Relaxed structures: Pd2Al3

In Pd2Al3, one Al atom in 18 (6-fold site) was replaced by V, W or Ir. All runs used one cell of 30 atoms, in which the atoms and the lattice relaxed.

V substituting for Al (6-fold site) in Pd2Al3 (P-3m1), 1 in 18, spin-polarized, relaxed in r2SCAN:
{"group": "P-31m", "cell": {"a": 7.322, "c": 10.337}, "sites": [["Al", "1b", 0, 0, 0.5], ["Al", "2c", "1/3", "2/3", 0], ["Al", "2d", "1/3", "2/3", 0.5], ["Al", "6k", 0, 0.3303, 0.1773], ["Al", "6k", 0, 0.3355, 0.6768], ["Pd", "6k", 0, 0.3326, 0.4214], ["Pd", "6k", 0, 0.3374, 0.9201], ["V", "1a", 0, 0, 0]]}

V substituting for Al (6-fold site) in Pd2Al3 (P-3m1), 1 in 18, spin-polarized, relaxed in PBEsol:
{"group": "P-31m", "cell": {"a": 7.305, "c": 10.282}, "sites": [["Al", "1b", 0, 0, 0.5], ["Al", "2c", "1/3", "2/3", 0], ["Al", "2d", "1/3", "2/3", 0.5], ["Al", "6k", 0, 0.3264, 0.1767], ["Al", "6k", 0, 0.3363, 0.6771], ["Pd", "6k", 0, 0.3328, 0.4219], ["Pd", "6k", 0, 0.3376, 0.9208], ["V", "1a", 0, 0, 0]]}

V substituting for Al (6-fold site) in Pd2Al3 (P-3m1), 1 in 18, spin-polarized, relaxed in HSE06:
{"group": "P-31m", "cell": {"a": 7.32, "c": 10.361}, "sites": [["Al", "1b", 0, 0, 0.5], ["Al", "2c", "1/3", "2/3", 0], ["Al", "2d", "1/3", "2/3", 0.5], ["Al", "6k", 0, 0.3323, 0.822], ["Al", "6k", 0, 0.3355, 0.3232], ["Pd", "6k", 0, 0.3322, 0.5776], ["Pd", "6k", 0, 0.3384, 0.08], ["V", "1a", 0, 0, 0]]}

V substituting for Al (6-fold site) in Pd2Al3 (P-3m1), 1 in 18, spin-polarized, relaxed in HSEsol:
{"group": "P-31m", "cell": {"a": 7.271, "c": 10.29}, "sites": [["Al", "1b", 0, 0, 0.5], ["Al", "2c", "1/3", "2/3", 0], ["Al", "2d", "1/3", "2/3", 0.5], ["Al", "6k", 0, 0.3319, 0.8222], ["Al", "6k", 0, 0.3355, 0.3232], ["Pd", "6k", 0, 0.3323, 0.5773], ["Pd", "6k", 0, 0.3376, 0.0792], ["V", "1a", 0, 0, 0]]}

W substituting for Al (6-fold site) in Pd2Al3 (P-3m1), 1 in 18, relaxed in r2SCAN:
{"group": "P-31m", "cell": {"a": 7.355, "c": 10.28}, "sites": [["Al", "1b", 0, 0, 0.5], ["Al", "2c", "1/3", "2/3", 0], ["Al", "2d", "1/3", "2/3", 0.5], ["Al", "6k", 0, 0.3289, 0.823], ["Al", "6k", 0, 0.337, 0.3237], ["Pd", "6k", 0, 0.3323, 0.5785], ["Pd", "6k", 0, 0.3371, 0.0806], ["W", "1a", 0, 0, 0]]}

W substituting for Al (6-fold site) in Pd2Al3 (P-3m1), 1 in 18, relaxed in PBEsol:
{"group": "P-31m", "cell": {"a": 7.336, "c": 10.249}, "sites": [["Al", "1b", 0, 0, 0.5], ["Al", "2c", "1/3", "2/3", 0], ["Al", "2d", "1/3", "2/3", 0.5], ["Al", "6k", 0, 0.327, 0.177], ["Al", "6k", 0, 0.3375, 0.6765], ["Pd", "6k", 0, 0.3323, 0.422], ["Pd", "6k", 0, 0.3379, 0.9201], ["W", "1a", 0, 0, 0]]}

W substituting for Al (6-fold site) in Pd2Al3 (P-3m1), 1 in 18, relaxed in HSE06:
{"group": "P-31m", "cell": {"a": 7.357, "c": 10.255}, "sites": [["Al", "1b", 0, 0, 0.5], ["Al", "2c", "1/3", "2/3", 0], ["Al", "2d", "1/3", "2/3", 0.5], ["Al", "6k", 0, 0.3288, 0.8227], ["Al", "6k", 0, 0.3371, 0.3232], ["Pd", "6k", 0, 0.3323, 0.5778], ["Pd", "6k", 0, 0.3365, 0.079], ["W", "1a", 0, 0, 0]]}

W substituting for Al (6-fold site) in Pd2Al3 (P-3m1), 1 in 18, relaxed in HSEsol:
{"group": "P-31m", "cell": {"a": 7.311, "c": 10.188}, "sites": [["Al", "1b", 0, 0, 0.5], ["Al", "2c", "1/3", "2/3", 0], ["Al", "2d", "1/3", "2/3", 0.5], ["Al", "6k", 0, 0.3289, 0.8227], ["Al", "6k", 0, 0.3369, 0.3233], ["Pd", "6k", 0, 0.3323, 0.5774], ["Pd", "6k", 0, 0.3365, 0.0784], ["W", "1a", 0, 0, 0]]}

Ir substituting for Al (6-fold site) in Pd2Al3 (P-3m1), 1 in 18, relaxed in r2SCAN:
{"group": "P31m", "cell": {"a": 7.34, "c": 10.273}, "sites": [["Al", "1a", 0, 0, 0.5024], ["Al", "2b", "1/3", "2/3", 0.0107], ["Al", "2b", "1/3", "2/3", 0.4995], ["Al", "3c", 0, 0.2999, 0.8272], ["Al", "3c", 0, 0.3351, 0.3244], ["Al", "3c", 0, 0.6569, 0.6762], ["Al", "3c", 0, 0.6773, 0.1749], ["Ir", "1a", 0, 0, 0.9571], ["Pd", "3c", 0, 0.331, 0.0833], ["Pd", "3c", 0, 0.3314, 0.5799], ["Pd", "3c", 0, 0.6354, 0.9193], ["Pd", "3c", 0, 0.6657, 0.4221]]}

Ir substituting for Al (6-fold site) in Pd2Al3 (P-3m1), 1 in 18, relaxed in PBEsol:
{"group": "P31m", "cell": {"a": 7.322, "c": 10.241}, "sites": [["Al", "1a", 0, 0, 0.5027], ["Al", "2b", "1/3", "2/3", 0.0109], ["Al", "2b", "1/3", "2/3", 0.4994], ["Al", "3c", 0, 0.2999, 0.827], ["Al", "3c", 0, 0.3364, 0.3241], ["Al", "3c", 0, 0.6565, 0.6765], ["Al", "3c", 0, 0.6797, 0.1747], ["Ir", "1a", 0, 0, 0.9586], ["Pd", "3c", 0, 0.3313, 0.0824], ["Pd", "3c", 0, 0.3314, 0.5794], ["Pd", "3c", 0, 0.636, 0.92], ["Pd", "3c", 0, 0.666, 0.4225]]}

Ir substituting for Al (6-fold site) in Pd2Al3 (P-3m1), 1 in 18, relaxed in HSE06:
{"group": "P31m", "cell": {"a": 7.354, "c": 10.235}, "sites": [["Al", "1a", 0, 0, 0.5032], ["Al", "2b", "1/3", "2/3", 0.0116], ["Al", "2b", "1/3", "2/3", 0.4993], ["Al", "3c", 0, 0.3172, 0.1739], ["Al", "3c", 0, 0.3434, 0.6758], ["Al", "3c", 0, 0.6637, 0.3243], ["Al", "3c", 0, 0.7044, 0.8281], ["Ir", "1a", 0, 0, 0.9576], ["Pd", "3c", 0, 0.3345, 0.4228], ["Pd", "3c", 0, 0.366, 0.9194], ["Pd", "3c", 0, 0.6676, 0.0829], ["Pd", "3c", 0, 0.668, 0.5792]]}

Ir substituting for Al (6-fold site) in Pd2Al3 (P-3m1), 1 in 18, relaxed in HSEsol:
{"group": "P31m", "cell": {"a": 7.305, "c": 10.169}, "sites": [["Al", "1a", 0, 0, 0.497], ["Al", "2b", "1/3", "2/3", 0.5008], ["Al", "2b", "1/3", "2/3", 0.9889], ["Al", "3c", 0, 0.3168, 0.8261], ["Al", "3c", 0, 0.3438, 0.3239], ["Al", "3c", 0, 0.6632, 0.6758], ["Al", "3c", 0, 0.7033, 0.1721], ["Ir", "1a", 0, 0, 0.0417], ["Pd", "3c", 0, 0.3342, 0.5768], ["Pd", "3c", 0, 0.3648, 0.0798], ["Pd", "3c", 0, 0.6677, 0.9178], ["Pd", "3c", 0, 0.6682, 0.4212]]}
